NdAlGeO (P63mc)

This crystal was modelled from LaAlGeO (P63mc) by replacing La by Nd.

The geometry is from PBEsol (our DFT code, 420 eV cutoff) under symmetry constraints. Single-point runs followed with PBEsol+SOC (VASP). Values from the machine-learned potential MACE-MPA-0 follow a separate relaxation.

Computing times, on virtual CPUs of a shared AMD EPYC server
Method | k-points | One run
PBEsol (our DFT code) | 11×11×4 | 1.9 min on 2 CPUs
PBEsol+SOC (VASP) | 11×11×4 | not given
r2SCAN (VASP) | 11×11×4 | not given
HISS (our DFT code) | 6×6×2 | 8.4 min on 2 CPUs
HSE06 (our DFT code) | 10×10×4 | 6.6 min on 16 CPUs
MACE-MPA-0 | n/a | under 1 s on 1 CPU
One run is the wall time to compute the 8-atom cell from scratch, at fixed geometry with those k-points, plus any analysis of its bands, orbitals and charges, which differs between methods.

PBEsol: Without U the 4f levels lie too near the Fermi level. PBEsol+SOC: Without U the 4f levels lie too near the Fermi level; the spins' axis needn't be the easy one; such a functional's orbital moments tend to be too small, by 30 to 50% in metallic Fe and Co and several times over in CoO; the orbital moments and any gap depend on which of an open shell's states the run finds, which needn't be the lowest. Bulk NdAlGeO was computed with parallel spins. At its relaxed geometry under PBEsol, the lower of two antiparallel starts ends about 25 meV per magnetic atom lower, so the moment, gap and stability given are not the ground state's.

The crystal is hexagonal (P63mc). Its primitive cell in POSCAR format:
NdAlGeO
1.0
-2.0116 3.4843 0
-2.0116 -3.4843 0
0 0 10.6867
O Al Ge Nd
2 2 2 2
Direct
0 0 0.061
0 0 0.561
0 0 0.231
0 0 0.731
0.3333 0.6667 0.309
0.6667 0.3333 0.809
0.3333 0.6667 0.0008
0.6667 0.3333 0.5008

Property | Method and value
Formation energy (eV/atom) | PBEsol gives −1.660, MACE-MPA-0 gives −1.706
Spin moment per atom (μB) | PBEsol gives 0.77, PBEsol+SOC gives 0.76
Volume per atom (Å³) | PBEsol gives 18.73, MACE-MPA-0 gives 19.04
Bulk modulus (GPa) | MACE-MPA-0 gives 86

It has no band gap in PBEsol, and the states at the Fermi level are mainly Nd f.

At 0 K, MACE-MPA-0 finds no imaginary vibration in a supercell of 32 atoms.